Relaxed structures: Cu2TlInSe4

In Cu2TlInSe4, one Cu atom in 8 (site 2 of 2) was replaced by Zn or Pt. All runs used one cell of 32 atoms, in which the atoms and the lattice relaxed.

Zn substituting for Cu (site 2 of 2) in Cu2TlInSe4 (I-4), 1 in 8, relaxed in PBE (VASP):
{"group": "I-4", "cell": {"a": 8.427, "c": 23.878}, "sites": [["Cu", "2a", 0, 0, 0], ["Cu", "2c", 0, 0.5, 0.25], ["Cu", "2d", 0, 0.5, 0.75], ["Cu", "8g", 0.2467, 0.2498, 0.874], ["In", "8g", 0.2476, 0.75, 0.8736], ["Se", "8g", 0.0151, 0.2315, 0.4344], ["Se", "8g", 0.0152, 0.7235, 0.1858], ["Se", "8g", 0.0152, 0.2194, 0.9345], ["Se", "8g", 0.0158, 0.7243, 0.6859], ["Tl", "4e", 0, 0, 0.2498], ["Tl", "4f", 0, 0.5, 0.505], ["Zn", "2b", 0, 0, 0.5]]}

Pt substituting for Cu (site 2 of 2) in Cu2TlInSe4 (I-4), 1 in 8, relaxed in PBE (VASP):
{"group": "I-4", "cell": {"a": 8.37, "c": 24.117}, "sites": [["Cu", "2a", 0, 0, 0], ["Cu", "2c", 0, 0.5, 0.25], ["Cu", "2d", 0, 0.5, 0.75], ["Cu", "8g", 0.246, 0.2509, 0.8738], ["In", "8g", 0.2485, 0.7506, 0.8742], ["Pt", "2b", 0, 0, 0.5], ["Se", "8g", 0.0148, 0.2258, 0.936], ["Se", "8g", 0.0152, 0.7243, 0.6859], ["Se", "8g", 0.0167, 0.7254, 0.1862], ["Se", "8g", 0.02, 0.2241, 0.4336], ["Tl", "4e", 0, 0, 0.2502], ["Tl", "4f", 0, 0.5, 0.0013]]}
